Computed properties of Ge2Sn9C5 (R3m)

This crystal was built from Ge2Si9C5 (R3m; itself made from Si by substitution) by replacing Si by Sn.

Structure relaxed by r2SCAN in the program VASP. Relaxed separately: PBEsol (VASP) and the machine-learned potential PET-OMAD-S.

Computing times, on virtual CPUs of a shared Intel Xeon server
Method | k-points | One run
r2SCAN (VASP) | 9×9×9 | 6.4 min on 16 CPUs
PBEsol (VASP) | 9×9×9 | 3.7 min on 16 CPUs
PET-OMAD-S | n/a | under 1 s on 1 CPU
One run is the wall time to compute the 16-atom cell from scratch, at fixed geometry with those k-points, plus any analysis of its bands, orbitals and charges, which differs between methods.

An atom moved by 1.0 Å as the cell relaxed, so its bonds may not be those that it was built with. The cell's proportions changed by 54% as it relaxed. A machine-learned potential finds that this structure, once disturbed, distorts and gains at least 189 meV per atom. The formation energy's elemental references include diamond-cubic C. The density of states is a broadened average over interpolated bands, and can be 20% or more from the value at the Fermi level itself.

data_Ge2Sn9C5
_symmetry_space_group_name_H-M 'R3m'
_symmetry_Int_Tables_number 160
_cell_length_a 3.251
_cell_length_b 3.251
_cell_length_c 107.127
_cell_angle_alpha 90
_cell_angle_beta 90
_cell_angle_gamma 120
loop_
_atom_site_label
_atom_site_fract_x
_atom_site_fract_y
_atom_site_fract_z
C1 0 0 0.5941
C2 0 0 0.8472
C3 0 0 0.1852
C4 0 0 0.0575
C5 0 0 0.6957
Sn1 0 0 0.9592
Sn2 0 0 0.326
Sn3 0 0 0.2061
Sn4 0 0 0.5733
Sn5 0 0 0.4626
Sn6 0 0 0.8262
Sn7 0 0 0.0779
Sn8 0 0 0.7157
Sn9 0 0 0.3534
Ge1 0 0 0.9334
Ge2 0 0 0.4365

Formation energy (eV/atom): r2SCAN gives 0.826, PBEsol gives 0.744, PET-OMAD-S gives 0.744
Volume per atom (Å³): r2SCAN gives 20.43, PBEsol gives 19.39, PET-OMAD-S gives 19.51
Density of states within 0.4 eV of E_F (states/eV per atom): r2SCAN gives 0.34, PBEsol gives 0.37

It has no band gap in r2SCAN.

At 0 K, PET-OMAD-S finds it unstable, with imaginary vibration at the zone centre (down to 33i cm⁻¹). In r2SCAN it is unstable against its elements.